Relaxed structures: PbSnO2

In PbSnO2, every Pb atom was replaced by Ca, Ge, Sr or Cd. Each began in the structure of PbSnO2, and the atoms and the lattice relaxed within its symmetry.

CaSnO2 (P4mm), unstable to distortion according to a learned potential, relaxed in rev-vdW-DF2 (VASP):
{"group": "P4mm", "cell": {"a": 3.971, "c": 4.443}, "sites": [["Ca", "1b", 0.5, 0.5, 0.2366], ["O", "2c", 0, 0.5, 0.9921], ["Sn", "1a", 0, 0, 0.7792]]}
